Triclinic In2Ga4P2Sb3As from first principles

In2Ga4P2Sb3As was built from InGa2PAs2 (Imm2; itself made from GaAs by substitution) by replacing 75% of the As by Sb in an ordered pattern.

r2SCAN: meta-GGA DFT (VASP), gave the structure
HSE06@PBE: hybrid DFT (GPAW), at the r2SCAN geometry
PBEsol: plane-wave DFT (VASP), relaxed for itself

Computing times, on virtual CPUs of a shared Intel Xeon server
Method | k-points | One run
r2SCAN (VASP) | 5×5×4 | not given
PBEsol (VASP) | 5×5×4 | not given
HSE06@PBE (GPAW) | 3×3×2 | 3 min on 4 CPUs
One run is the wall time to compute the 12-atom cell from scratch, at fixed geometry with those k-points, plus any analysis of its bands, orbitals and charges, which differs between methods.

Spin-orbit coupling is left out of the properties listed below, though the crystal holds Sb. The formation energy's elemental references include orthorhombic P.

data_In2Ga4P2Sb3As
_symmetry_space_group_name_H-M 'P1'
_symmetry_Int_Tables_number 1
_cell_length_a 7.28
_cell_length_b 7.295
_cell_length_c 7.33
_cell_angle_alpha 99.79
_cell_angle_beta 99.59
_cell_angle_gamma 119.61
loop_
_atom_site_label
_atom_site_fract_x
_atom_site_fract_y
_atom_site_fract_z
P1 0.6151 0.6115 0.8861
P2 0.1106 0.1172 0.3865
Ga1 0.1616 0.854 0.4908
Ga2 0.6785 0.3486 0.9871
Ga3 0.3366 0.6462 0.9871
Ga4 0.8561 0.1698 0.5097
Sb1 0.8052 0.4573 0.3688
Sb2 0.3026 0.958 0.869
Sb3 0.4585 0.8039 0.3693
As1 0.9603 0.3025 0.869
In1 0.981 0.9968 0.012
In2 0.484 0.4842 0.5146

At 0 K, the machine-learned potential PET-OMAD-S finds no imaginary vibration at the zone centre. Its r2SCAN energy of mixing from InGa2PAs2 and InGa2PSb2 in the Imm2 structure is +9 meV/atom.

Property | r2SCAN | HSE06@PBE | PBEsol
Band gap (eV) | 0.48 | 0.69 | 0.08
Formation energy (eV/atom) | −0.316 | n/a | −0.185
Volume per atom (Å³) | 26.58 | n/a | 26.29
Harmonic-mean electron mass (m_e) | 0.045 | n/a | n/a

In r2SCAN the gap is direct in this ordered cell.